Relaxed structures: In4GaAs5

In In4GaAs5, every Ga atom was replaced by B or Al. Each began in the structure of In4GaAs5, and the atoms and the lattice relaxed within its symmetry.

In4GaAs5 (I-4), relaxed in mBEEF (VASP):
{"group": "I-4", "cell": {"a": 9.541, "c": 6.032}, "sites": [["As", "2b", 0, 0, 0.5], ["As", "8g", 0.0944, 0.308, 0.9842], ["Ga", "2d", 0, 0.5, 0.75], ["In", "8g", 0.1002, 0.7955, 0.2516]]}

In4GaAs5 (I-4), relaxed in PBE0 (VASP):
{"group": "I-4", "cell": {"a": 9.5, "c": 6.013}, "sites": [["As", "2b", 0, 0, 0.5], ["As", "8g", 0.0943, 0.3083, 0.9851], ["Ga", "2d", 0, 0.5, 0.75], ["In", "8g", 0.1007, 0.7963, 0.2507]]}

In4BAs5 (I-4), relaxed in PBEsol (our DFT code):
{"group": "I-4", "cell": {"a": 9.14, "c": 5.84}, "sites": [["As", "2b", 0, 0, 0.5], ["As", "8g", 0.0797, 0.3265, 0.9515], ["B", "2d", 0, 0.5, 0.75], ["In", "8g", 0.1044, 0.7867, 0.2528]]}

In4BAs5 (I-4), relaxed in mBEEF (VASP):
{"group": "I-4", "cell": {"a": 9.185, "c": 5.858}, "sites": [["As", "2b", 0, 0, 0.5], ["As", "8g", 0.0816, 0.327, 0.9522], ["B", "2d", 0, 0.5, 0.75], ["In", "8g", 0.1021, 0.7877, 0.2521]]}

In4BAs5 (I-4), relaxed in PBE0 (VASP):
{"group": "I-4", "cell": {"a": 9.16, "c": 5.842}, "sites": [["As", "2b", 0, 0, 0.5], ["As", "8g", 0.0805, 0.3266, 0.9532], ["B", "2d", 0, 0.5, 0.75], ["In", "8g", 0.1043, 0.7876, 0.2522]]}

In4BAs5 (I-4), relaxed in HSE06 (VASP):
{"group": "I-4", "cell": {"a": 9.169, "c": 5.849}, "sites": [["As", "2b", 0, 0, 0.5], ["As", "8g", 0.0804, 0.3267, 0.953], ["B", "2d", 0, 0.5, 0.75], ["In", "8g", 0.1043, 0.7876, 0.2523]]}

In4AlAs5 (I-4), relaxed in mBEEF (VASP):
{"group": "I-4", "cell": {"a": 9.515, "c": 6.027}, "sites": [["Al", "2d", 0, 0.5, 0.75], ["As", "2b", 0, 0, 0.5], ["As", "8g", 0.0939, 0.3087, 0.9836], ["In", "8g", 0.1005, 0.7955, 0.2513]]}

In4AlAs5 (I-4), relaxed in PBE0 (VASP):
{"group": "I-4", "cell": {"a": 9.492, "c": 6.006}, "sites": [["Al", "2d", 0, 0.5, 0.75], ["As", "2b", 0, 0, 0.5], ["As", "8g", 0.0942, 0.3087, 0.9848], ["In", "8g", 0.1008, 0.7963, 0.2503]]}
